Relaxed structures: Co3NiCu8

In Co3NiCu8, every Co atom was replaced by Ti, Ru or Pt. Each began in the structure of Co3NiCu8, and the atoms and the lattice relaxed within its symmetry.

Co3NiCu8 (P-3m1), spin-polarized, relaxed in BEEF-vdW (VASP):
{"group": "P-3m1", "cell": {"a": 5.073, "c": 6.372}, "sites": [["Co", "3e", 0, 0.5, 0], ["Cu", "2d", "1/3", "2/3", 0.668], ["Cu", "6i", 0.1664, 0.3329, 0.3306], ["Ni", "1a", 0, 0, 0]]}

Co3NiCu8 (P-3m1), spin-polarized, relaxed in HSEsol (our DFT code):
{"group": "P-3m1", "cell": {"a": 5.048, "c": 6.238}, "sites": [["Co", "3e", 0, 0.5, 0], ["Cu", "2d", "1/3", "2/3", 0.6633], ["Cu", "6i", 0.1663, 0.3326, 0.3323], ["Ni", "1a", 0, 0, 0]]}

Co3NiCu8 (P-3m1), spin-polarized, relaxed in HSE06 (our DFT code):
{"group": "P-3m1", "cell": {"a": 5.128, "c": 6.321}, "sites": [["Co", "3e", 0, 0.5, 0], ["Cu", "2d", "1/3", "2/3", 0.6637], ["Cu", "6i", 0.1663, 0.3325, 0.3323], ["Ni", "1a", 0, 0, 0]]}

Ti3NiCu8 (P-3m1), relaxed in PBEsol (our DFT code):
{"group": "P-3m1", "cell": {"a": 5.165, "c": 6.442}, "sites": [["Cu", "2d", "1/3", "2/3", 0.645], ["Cu", "6i", 0.1631, 0.3263, 0.3347], ["Ni", "1a", 0, 0, 0], ["Ti", "3e", 0, 0.5, 0]]}

Ti3NiCu8 (P-3m1), relaxed in BEEF-vdW (VASP):
{"group": "P-3m1", "cell": {"a": 5.292, "c": 6.59}, "sites": [["Cu", "2d", "1/3", "2/3", 0.6482], ["Cu", "6i", 0.1636, 0.3272, 0.3338], ["Ni", "1a", 0, 0, 0], ["Ti", "3e", 0, 0.5, 0]]}

Ti3NiCu8 (P-3m1), relaxed in HSEsol (our DFT code):
{"group": "P-3m1", "cell": {"a": 5.174, "c": 6.473}, "sites": [["Cu", "2d", "1/3", "2/3", 0.6439], ["Cu", "6i", 0.1627, 0.3253, 0.3338], ["Ni", "1a", 0, 0, 0], ["Ti", "3e", 0, 0.5, 0]]}

Ti3NiCu8 (P-3m1), relaxed in HSE06 (our DFT code):
{"group": "P-3m1", "cell": {"a": 5.248, "c": 6.548}, "sites": [["Cu", "2d", "1/3", "2/3", 0.6451], ["Cu", "6i", 0.1628, 0.3255, 0.3334], ["Ni", "1a", 0, 0, 0], ["Ti", "3e", 0, 0.5, 0]]}

NiRu3Cu8 (P-3m1), relaxed in PBEsol (our DFT code):
{"group": "P-3m1", "cell": {"a": 5.108, "c": 6.305}, "sites": [["Cu", "2d", "1/3", "2/3", 0.6586], ["Cu", "6i", 0.1643, 0.3286, 0.3374], ["Ni", "1a", 0, 0, 0], ["Ru", "3e", 0, 0.5, 0]]}

NiRu3Cu8 (P-3m1), relaxed in BEEF-vdW (VASP):
{"group": "P-3m1", "cell": {"a": 5.212, "c": 6.475}, "sites": [["Cu", "2d", "1/3", "2/3", 0.6598], ["Cu", "6i", 0.1645, 0.329, 0.3365], ["Ni", "1a", 0, 0, 0], ["Ru", "3e", 0, 0.5, 0]]}

NiRu3Cu8 (P-3m1), relaxed in HSEsol (our DFT code):
{"group": "P-3m1", "cell": {"a": 5.077, "c": 6.355}, "sites": [["Cu", "2d", "1/3", "2/3", 0.66], ["Cu", "6i", 0.1641, 0.3282, 0.3367], ["Ni", "1a", 0, 0, 0], ["Ru", "3e", 0, 0.5, 0]]}

NiRu3Cu8 (P-3m1), relaxed in HSE06 (our DFT code):
{"group": "P-3m1", "cell": {"a": 5.127, "c": 6.442}, "sites": [["Cu", "2d", "1/3", "2/3", 0.6612], ["Cu", "6i", 0.1643, 0.3286, 0.3362], ["Ni", "1a", 0, 0, 0], ["Ru", "3e", 0, 0.5, 0]]}

NiPt3Cu8 (P-3m1), relaxed in PBEsol (our DFT code):
{"group": "P-3m1", "cell": {"a": 5.233, "c": 6.254}, "sites": [["Cu", "2d", "1/3", "2/3", 0.6546], ["Cu", "6i", 0.1638, 0.3276, 0.3401], ["Ni", "1a", 0, 0, 0], ["Pt", "3e", 0, 0.5, 0]]}

NiPt3Cu8 (P-3m1), relaxed in BEEF-vdW (VASP):
{"group": "P-3m1", "cell": {"a": 5.349, "c": 6.422}, "sites": [["Cu", "2d", "1/3", "2/3", 0.6557], ["Cu", "6i", 0.1641, 0.3281, 0.3393], ["Ni", "1a", 0, 0, 0], ["Pt", "3e", 0, 0.5, 0]]}

NiPt3Cu8 (P-3m1), relaxed in HSEsol (our DFT code):
{"group": "P-3m1", "cell": {"a": 5.222, "c": 6.28}, "sites": [["Cu", "2d", "1/3", "2/3", 0.6562], ["Cu", "6i", 0.1639, 0.3278, 0.3389], ["Ni", "1a", 0, 0, 0], ["Pt", "3e", 0, 0.5, 0]]}

NiPt3Cu8 (P-3m1), relaxed in HSE06 (our DFT code):
{"group": "P-3m1", "cell": {"a": 5.277, "c": 6.364}, "sites": [["Cu", "2d", "1/3", "2/3", 0.6573], ["Cu", "6i", 0.1641, 0.3282, 0.3385], ["Ni", "1a", 0, 0, 0], ["Pt", "3e", 0, 0.5, 0]]}

NiRu3Cu8 (P-3m1), held on the lattice of Co3NiCu8, relaxed in r2SCAN (our DFT code):
{"group": "P-3m1", "cell": {"a": 4.98, "c": 6.28}, "sites": [["Cu", "2d", "1/3", "2/3", 0.6567], ["Cu", "6i", 0.1644, 0.3287, 0.3384], ["Ni", "1a", 0, 0, 0], ["Ru", "3e", 0, 0.5, 0]]}

NiRu3Cu8 (P-3m1), held on the lattice of Co3NiCu8, relaxed in PBEsol (our DFT code):
{"group": "P-3m1", "cell": {"a": 4.956, "c": 6.191}, "sites": [["Cu", "2d", "1/3", "2/3", 0.6567], ["Cu", "6i", 0.1643, 0.3287, 0.3383], ["Ni", "1a", 0, 0, 0], ["Ru", "3e", 0, 0.5, 0]]}

NiRu3Cu8 (P-3m1), held on the lattice of Co3NiCu8, relaxed in BEEF-vdW (VASP):
{"group": "P-3m1", "cell": {"a": 5.073, "c": 6.372}, "sites": [["Cu", "2d", "1/3", "2/3", 0.6577], ["Cu", "6i", 0.1645, 0.3289, 0.3376], ["Ni", "1a", 0, 0, 0], ["Ru", "3e", 0, 0.5, 0]]}

NiRu3Cu8 (P-3m1), held on the lattice of Co3NiCu8, relaxed in HSEsol (our DFT code):
{"group": "P-3m1", "cell": {"a": 5.048, "c": 6.238}, "sites": [["Cu", "2d", "1/3", "2/3", 0.6585], ["Cu", "6i", 0.1639, 0.3277, 0.3372], ["Ni", "1a", 0, 0, 0], ["Ru", "3e", 0, 0.5, 0]]}

NiRu3Cu8 (P-3m1), held on the lattice of Co3NiCu8, relaxed in HSE06 (our DFT code):
{"group": "P-3m1", "cell": {"a": 5.128, "c": 6.321}, "sites": [["Cu", "2d", "1/3", "2/3", 0.6598], ["Cu", "6i", 0.164, 0.3279, 0.3366], ["Ni", "1a", 0, 0, 0], ["Ru", "3e", 0, 0.5, 0]]}
